Relaxed structures: Mn4Co2SnSi

In Mn4Co2SnSi, a fraction x of the Mn atoms was replaced by Fe. Every composition used one cell of 16 atoms with 8 of these sites, and the atoms and the lattice relaxed.

Mn2Fe2Co2SnSi (P-4m2), spin-polarized, relaxed in PBEsol:
{"group": "P-4m2", "cell": {"a": 4.0, "c": 5.857}, "sites": [["Co", "2g", 0, 0.5, 0.7698], ["Fe", "1a", 0, 0, 0], ["Fe", "1c", 0.5, 0.5, 0.5], ["Mn", "2g", 0, 0.5, 0.2258], ["Si", "1b", 0.5, 0.5, 0], ["Sn", "1d", 0, 0, 0.5]]}

Mn2Fe2Co2SnSi (P-4m2), spin-polarized, relaxed in HSE06 (doubtful):
{"group": "P-4m2", "cell": {"a": 4.23, "c": 6.204}, "sites": [["Co", "2g", 0, 0.5, 0.7849], ["Fe", "1a", 0, 0, 0], ["Fe", "1c", 0.5, 0.5, 0.5], ["Mn", "2g", 0, 0.5, 0.2269], ["Si", "1b", 0.5, 0.5, 0], ["Sn", "1d", 0, 0, 0.5]]}

MnFe3Co2SnSi (P-4m2), spin-polarized, relaxed in PBEsol:
{"group": "P-4m2", "cell": {"a": 4.008, "c": 5.803}, "sites": [["Co", "2g", 0, 0.5, 0.7693], ["Fe", "1c", 0.5, 0.5, 0.5], ["Fe", "2g", 0, 0.5, 0.229], ["Mn", "1a", 0, 0, 0], ["Si", "1b", 0.5, 0.5, 0], ["Sn", "1d", 0, 0, 0.5]]}

Fe4Co2SnSi (P-4m2), spin-polarized, relaxed in PBEsol:
{"group": "P-4m2", "cell": {"a": 3.992, "c": 5.857}, "sites": [["Co", "2g", 0, 0.5, 0.7703], ["Fe", "1a", 0, 0, 0], ["Fe", "1c", 0.5, 0.5, 0.5], ["Fe", "2g", 0, 0.5, 0.2297], ["Si", "1b", 0.5, 0.5, 0], ["Sn", "1d", 0, 0, 0.5]]}

Fe4Co2SnSi (P-4m2), spin-polarized, relaxed in HSE06 (doubtful):
{"group": "P-4m2", "cell": {"a": 4.187, "c": 5.775}, "sites": [["Co", "2g", 0, 0.5, 0.773], ["Fe", "1a", 0, 0, 0], ["Fe", "1c", 0.5, 0.5, 0.5], ["Fe", "2g", 0, 0.5, 0.2323], ["Si", "1b", 0.5, 0.5, 0], ["Sn", "1d", 0, 0, 0.5]]}
